Relaxed structures: InAl

In InAl, every In atom was replaced by Mg or Pb. Each began in the structure of InAl, and the atoms and the lattice relaxed within its symmetry.

InAl (R-3m), unstable to distortion according to a learned potential, relaxed in PBE (GPAW):
{"group": "R-3m", "cell": {"a": 3.194, "c": 14.978}, "sites": [["Al", "3a", 0, 0, 0], ["In", "3b", 0, 0, 0.5]]}

PbAl (R-3m), unstable to distortion according to a learned potential, relaxed in PBE (GPAW):
{"group": "R-3m", "cell": {"a": 3.359, "c": 15.748}, "sites": [["Al", "3a", 0, 0, 0], ["Pb", "3b", 0, 0, 0.5]]}

MgAl (R-3m), held on the lattice of InAl, relaxed in PBE (GPAW):
{"group": "R-3m", "cell": {"a": 3.194, "c": 14.978}, "sites": [["Al", "3a", 0, 0, 0], ["Mg", "3b", 0, 0, 0.5]]}
